Tetragonal Ba2SrCaTi4O12 from first principles

This crystal was derived from BaSrTi2O6 (P4mm; itself made from BaTiO3 by substitution) by replacing 50% of the Sr by Ca in an ordered pattern.

We optimised the atoms and lattice with plane-wave r2SCAN in VASP, keeping the symmetry. We then ran the hybrid HSE06 (VASP) on the result. For comparison we relaxed it with PBEsol (VASP) and the machine-learned potential SevenNet-0.

Computing times, on virtual CPUs of a shared Intel Xeon server
Method | k-points | One run
r2SCAN (VASP) | 4×4×4 | not given
r2SCAN (GPAW) | 4×4×4 | 29 min on 8 CPUs
PBEsol (VASP) | 4×4×4 | not given
r2SCAN+rVV10 (VASP) | 4×4×4 | not given
HSE06 (VASP) | 2×2×2 | not given
SevenNet-0 | n/a | under 1 s on 1 CPU
One run is the wall time to compute the 20-atom cell from scratch, at fixed geometry with those k-points, plus any analysis of its bands, orbitals and charges, which differs between methods.

Band gap (eV): r2SCAN gives 2.24, HSE06 gives 3.26, PBEsol gives 1.79
Formation energy (eV/atom): r2SCAN gives −3.455, PBEsol gives −3.254, SevenNet-0 gives −3.145
Volume per atom (Å³): r2SCAN gives 12.33, PBEsol gives 12.14, SevenNet-0 gives 12.93

In r2SCAN the gap is nearly direct in this ordered cell; the valence edge is mainly O p; the conduction edge is mainly Ti d.

At 0 K, PBEsol finds it unstable, with imaginary vibration at the zone centre (down to 76i cm⁻¹).

The crystal is tetragonal (I4mm). Its primitive cell in extended XYZ format, in Å:
20
Lattice="3.9361 -3.9361 0 3.9361 3.9361 0 -3.9361 0 7.9577" pbc="T T T"
O 3.953 1.968 0.161
O 3.919 -1.968 0.161
O 5.904 0.017 0.161
O 1.968 -0.017 0.161
O 0 0 2.198
O 3.936 0 2.198
O -0.003 -1.968 4.31
O 0.003 1.968 4.31
O -1.968 -0.003 4.31
O 1.968 0.003 4.31
O 0 0 6.228
O 3.936 0 6.228
Ti 0 0 0.302
Ti 3.936 0 0.302
Ti 0 0 4.396
Ti 3.936 0 4.396
Ca 1.968 1.968 6.385
Sr 1.968 -1.968 6.287
Ba 1.968 1.968 2.32
Ba 1.968 -1.968 2.307

Ti has 6 O at 1.83 to 2.20 Å.